Relaxed structures: ScAuAl

Biaxial strain was applied to ScAuAl in the (10-10) plane. Positive strain is tensile. The atoms and the rest of the lattice relaxed, so that the only stress is the imposed one.

ScAuAl (P-62c), relaxed in SG4 (VASP) (doubtful: the k-mesh, or the interpolation on it, may be too coarse):
{"group": "P-62c", "cell": {"a": 7.119, "c": 7.43}, "sites": [["Al", "6g", 0, 0.7424, 0], ["Au", "2b", 0, 0, 0.25], ["Au", "4f", "1/3", "2/3", 0.5137], ["Sc", "6h", 0.0102, 0.4106, 0.25]]}

ScAuAl (P-62c), -1.6% biaxial strain in the (10-10) plane, relaxed in PBEsol (our DFT code) (doubtful: the k-mesh, or the interpolation on it, may be too coarse):
{"group": "Ama2", "cell": {"a": 7.318, "b": 12.508, "c": 7.0}, "sites": [["Al", "4a", 0, 0, 0.2594], ["Al", "8c", 0.0002, 0.3695, 0.3718], ["Au", "4b", 0.25, 0.0001, 0.9996], ["Au", "8c", 0.0191, 0.1664, 0.5001], ["Sc", "4b", 0.25, 0.2057, 0.1911], ["Sc", "4b", 0.25, 0.302, 0.7122], ["Sc", "4b", 0.25, 0.4932, 0.0938]]}

ScAuAl (P-62c), -1.6% biaxial strain in the (10-10) plane, relaxed in SG4 (VASP) (doubtful: the k-mesh, or the interpolation on it, may be too coarse):
{"group": "Ama2", "cell": {"a": 7.312, "b": 12.516, "c": 7.004}, "sites": [["Al", "4a", 0, 0, 0.2595], ["Al", "8c", 0.0002, 0.3696, 0.3717], ["Au", "4b", 0.25, 0.0001, 0.9997], ["Au", "8c", 0.0213, 0.1664, 0.5002], ["Sc", "4b", 0.25, 0.2062, 0.19], ["Sc", "4b", 0.25, 0.3024, 0.7133], ["Sc", "4b", 0.25, 0.4924, 0.0938]]}

ScAuAl (P-62c), -1.6% biaxial strain in the (10-10) plane, relaxed in HSE06 (our DFT code) (doubtful: the k-mesh, or the interpolation on it, may be too coarse):
{"group": "Ama2", "cell": {"a": 7.37, "b": 12.602, "c": 7.047}, "sites": [["Al", "4a", 0, 0, 0.2594], ["Al", "8c", 0.0001, 0.3696, 0.3716], ["Au", "4b", 0.25, 0.5, 0.4999], ["Au", "8c", 0.0256, 0.1664, 0.5004], ["Sc", "4b", 0.25, 0.2073, 0.1889], ["Sc", "4b", 0.25, 0.3026, 0.7156], ["Sc", "4b", 0.25, 0.4913, 0.0924]]}

ScAuAl (P-62c), -0.8% biaxial strain in the (10-10) plane, relaxed in PBEsol (our DFT code) (doubtful: the k-mesh, or the interpolation on it, may be too coarse):
{"group": "Ama2", "cell": {"a": 7.377, "b": 12.414, "c": 7.057}, "sites": [["Al", "4a", 0, 0, 0.2585], ["Al", "8c", 0.0001, 0.3704, 0.3715], ["Au", "4b", 0.25, 0, 0.9998], ["Au", "8c", 0.0137, 0.1665, 0.5001], ["Sc", "4b", 0.25, 0.2048, 0.1945], ["Sc", "4b", 0.25, 0.3005, 0.7097], ["Sc", "4b", 0.25, 0.495, 0.0943]]}

ScAuAl (P-62c), -0.8% biaxial strain in the (10-10) plane, relaxed in SG4 (VASP) (doubtful: the k-mesh, or the interpolation on it, may be too coarse):
{"group": "Ama2", "cell": {"a": 7.371, "b": 12.421, "c": 7.061}, "sites": [["Al", "4a", 0, 0, 0.2583], ["Al", "8c", 0.0001, 0.3705, 0.3716], ["Au", "4b", 0.25, 0, 0.9998], ["Au", "8c", 0.0165, 0.1665, 0.5001], ["Sc", "4b", 0.25, 0.2054, 0.193], ["Sc", "4b", 0.25, 0.301, 0.7113], ["Sc", "4b", 0.25, 0.494, 0.0943]]}

ScAuAl (P-62c), -0.8% biaxial strain in the (10-10) plane, relaxed in HSE06 (our DFT code) (doubtful: the k-mesh, or the interpolation on it, may be too coarse):
{"group": "Ama2", "cell": {"a": 7.43, "b": 12.492, "c": 7.104}, "sites": [["Al", "4a", 0, 0, 0.2567], ["Al", "8c", 0.0001, 0.3713, 0.3723], ["Au", "4b", 0.25, 0, 0.9999], ["Au", "8c", 0.0117, 0.1666, 0.5001], ["Sc", "4b", 0.25, 0.2044, 0.196], ["Sc", "4b", 0.25, 0.3, 0.7085], ["Sc", "4b", 0.25, 0.4958, 0.0941]]}

ScAuAl (P-62c), +0.8% biaxial strain in the (10-10) plane, relaxed in PBEsol (our DFT code) (doubtful: the k-mesh, or the interpolation on it, may be too coarse):
{"group": "Ama2", "cell": {"a": 7.496, "b": 12.237, "c": 7.171}, "sites": [["Al", "4a", 0, 0, 0.2572], ["Al", "8c", 0, 0.1282, 0.8706], ["Au", "4b", 0.25, 0.5, 0.5002], ["Au", "8c", 0.0101, 0.1668, 0.4999], ["Sc", "4b", 0.25, 0.2051, 0.1977], ["Sc", "4b", 0.25, 0.2985, 0.709], ["Sc", "4b", 0.25, 0.4962, 0.0948]]}

ScAuAl (P-62c), +0.8% biaxial strain in the (10-10) plane, relaxed in SG4 (VASP) (doubtful: the k-mesh, or the interpolation on it, may be too coarse):
{"group": "Ama2", "cell": {"a": 7.49, "b": 12.245, "c": 7.175}, "sites": [["Al", "4a", 0, 0, 0.257], ["Al", "8c", 0, 0.1281, 0.8708], ["Au", "4b", 0.25, 0.5, 0.5002], ["Au", "8c", 0.0117, 0.1668, 0.4999], ["Sc", "4b", 0.25, 0.2053, 0.1968], ["Sc", "4b", 0.25, 0.2988, 0.7099], ["Sc", "4b", 0.25, 0.4956, 0.0947]]}

ScAuAl (P-62c), +0.8% biaxial strain in the (10-10) plane, relaxed in r2SCAN (our DFT code) (doubtful: the k-mesh, or the interpolation on it, may be too coarse):
{"group": "Ama2", "cell": {"a": 7.595, "b": 12.267, "c": 7.188}, "sites": [["Al", "4a", 0, 0, 0.2548], ["Al", "8c", 0, 0.3731, 0.3719], ["Au", "4b", 0.25, 0, 0.0003], ["Au", "8c", 0.0067, 0.1669, 0.4998], ["Sc", "4b", 0.25, 0.2051, 0.2002], ["Sc", "4b", 0.25, 0.2972, 0.7076], ["Sc", "4b", 0.25, 0.4975, 0.0936]]}

ScAuAl (P-62c), +0.8% biaxial strain in the (10-10) plane, relaxed in HSE06 (our DFT code) (doubtful: the k-mesh, or the interpolation on it, may be too coarse):
{"group": "Ama2", "cell": {"a": 7.549, "b": 12.32, "c": 7.218}, "sites": [["Al", "4a", 0, 0, 0.2557], ["Al", "8c", 0, 0.1275, 0.8716], ["Au", "4b", 0.25, 0.5, 0.5002], ["Au", "8c", 0.0118, 0.1668, 0.4998], ["Sc", "4b", 0.25, 0.2055, 0.197], ["Sc", "4b", 0.25, 0.2985, 0.7098], ["Sc", "4b", 0.25, 0.4957, 0.0946]]}

ScAuAl (P-62c), +1.6% biaxial strain in the (10-10) plane, relaxed in PBEsol (our DFT code) (doubtful: the k-mesh, or the interpolation on it, may be too coarse):
{"group": "Ama2", "cell": {"a": 7.556, "b": 12.154, "c": 7.228}, "sites": [["Al", "4a", 0, 0, 0.2567], ["Al", "8c", 0, 0.1275, 0.8701], ["Au", "4b", 0.25, 0.5, 0.5005], ["Au", "8c", 0.0082, 0.167, 0.4998], ["Sc", "4b", 0.25, 0.2052, 0.1993], ["Sc", "4b", 0.25, 0.2976, 0.7085], ["Sc", "4b", 0.25, 0.4969, 0.0951]]}

ScAuAl (P-62c), +1.6% biaxial strain in the (10-10) plane, relaxed in SG4 (VASP) (doubtful: the k-mesh, or the interpolation on it, may be too coarse):
{"group": "Ama2", "cell": {"a": 7.549, "b": 12.162, "c": 7.232}, "sites": [["Al", "4a", 0, 0, 0.2565], ["Al", "8c", 0.0001, 0.1274, 0.8703], ["Au", "4b", 0.25, 0.5, 0.5004], ["Au", "8c", 0.0089, 0.167, 0.4998], ["Sc", "4b", 0.25, 0.2053, 0.1989], ["Sc", "4b", 0.25, 0.2977, 0.709], ["Sc", "4b", 0.25, 0.4966, 0.095]]}

ScAuAl (P-62c), +1.6% biaxial strain in the (10-10) plane, relaxed in HSE06 (our DFT code) (doubtful: the k-mesh, or the interpolation on it, may be too coarse):
{"group": "Ama2", "cell": {"a": 7.609, "b": 12.244, "c": 7.276}, "sites": [["Al", "4a", 0, 0, 0.2553], ["Al", "8c", 0, 0.1269, 0.8712], ["Au", "4b", 0.25, 0.5, 0.5004], ["Au", "8c", 0.0098, 0.167, 0.4996], ["Sc", "4b", 0.25, 0.2056, 0.1985], ["Sc", "4b", 0.25, 0.2976, 0.7092], ["Sc", "4b", 0.25, 0.4964, 0.0949]]}

ScAuAl (P-62c), +1.6% biaxial strain in the (10-10) plane, other dimensions held, relaxed in PBEsol (our DFT code) (doubtful: the k-mesh, or the interpolation on it, may be too coarse):
{"group": "Ama2", "cell": {"a": 7.556, "b": 12.322, "c": 7.228}, "sites": [["Al", "4a", 0, 0, 0.257], ["Al", "8c", 0, 0.128, 0.8708], ["Au", "4b", 0.25, 0, 0.0003], ["Au", "8c", 0.0071, 0.1669, 0.4999], ["Sc", "4b", 0.25, 0.2044, 0.1993], ["Sc", "4b", 0.25, 0.298, 0.7071], ["Sc", "4b", 0.25, 0.4974, 0.095]]}

ScAuAl (P-62c), +1.6% biaxial strain in the (10-10) plane, other dimensions held, relaxed in SG4 (VASP) (doubtful: the k-mesh, or the interpolation on it, may be too coarse):
{"group": "Ama2", "cell": {"a": 7.549, "b": 12.329, "c": 7.232}, "sites": [["Al", "4a", 0, 0, 0.2565], ["Al", "8c", 0, 0.1279, 0.8711], ["Au", "4b", 0.25, 0.5, 0.5002], ["Au", "8c", 0.0102, 0.1668, 0.4999], ["Sc", "4b", 0.25, 0.205, 0.1978], ["Sc", "4b", 0.25, 0.2985, 0.7087], ["Sc", "4b", 0.25, 0.4963, 0.0949]]}

ScAuAl (P-62c), +1.6% biaxial strain in the (10-10) plane, other dimensions held, relaxed in HSE06 (our DFT code) (doubtful: the k-mesh, or the interpolation on it, may be too coarse):
{"group": "Ama2", "cell": {"a": 7.609, "b": 12.403, "c": 7.276}, "sites": [["Al", "4a", 0, 0, 0.2555], ["Al", "8c", 0, 0.1273, 0.8717], ["Au", "4b", 0.25, 0.5, 0.5002], ["Au", "8c", 0.0097, 0.1668, 0.4997], ["Sc", "4b", 0.25, 0.205, 0.1981], ["Sc", "4b", 0.25, 0.2982, 0.7084], ["Sc", "4b", 0.25, 0.4966, 0.0948]]}
